SnGe5Si10 (P1)

SnGe5Si10 was built from Sn3Si5 (Cm; itself made from Si by substitution) by replacing 83.3% of the Sn by Ge in an ordered pattern.

Structure relaxed by PBEsol in the program GPAW. Also run on that structure: the hybrid PBE0 (VASP). Relaxed separately: the machine-learned potential PET-OMAD-S.

Computing times, on virtual CPUs of a shared server
Method | k-points | One run
PBEsol (GPAW) | 4×4×4 | 4 min on 4 CPUs
SCAN (VASP) | 4×4×4 | not given
PBE0 (VASP) | 2×2×2 | not given
PET-OMAD-S | n/a | under 1 s on 1 CPU
One run is the wall time to compute the 16-atom cell from scratch, at fixed geometry with those k-points, plus any analysis of its bands, orbitals and charges, which differs between methods.

Triclinic, P1 (No. 1), with a = 6.830 Å, b = 7.887 Å, c = 7.887 Å, α = 119.9°, β = 106.7°, γ = 90.1°
Si (0.377, 0.047, 0.622), (0.378, 0.567, 0.141), (0.248, 0.876, 0.748), (0.248, 0.377, 0.248), (0.851, 0.310, 0.615), (0.871, 0.813, 0.122), (0.884, 0.812, 0.629), (0.879, 0.312, 0.128), (0.752, 0.125, 0.248), (0.755, 0.630, 0.751)
Ge (0.377, 0.065, 0.122), (0.383, 0.574, 0.619), (0.248, 0.873, 0.251), (0.750, 0.120, 0.751), (0.753, 0.626, 0.254)
Sn (0.247, 0.373, 0.750)

Property | PBEsol | PBE0 | PET-OMAD-S
Band gap (eV) | 0.36 | 1.77 | n/a
Formation energy (eV/atom) | 0.043 | n/a | 0.037
Volume per atom (Å³) | 21.70 | n/a | 21.53
Bulk modulus (GPa) | n/a | n/a | 76

In PBEsol the gap is indirect; the valence edge is mainly Si p and Ge p. The tight-binding model GFN1-xTB disagrees on the volume per atom, giving 23.22 Å³.

At 0 K, PET-OMAD-S finds no imaginary vibration in a supercell of 32 atoms. In PBEsol it is unstable against its elements.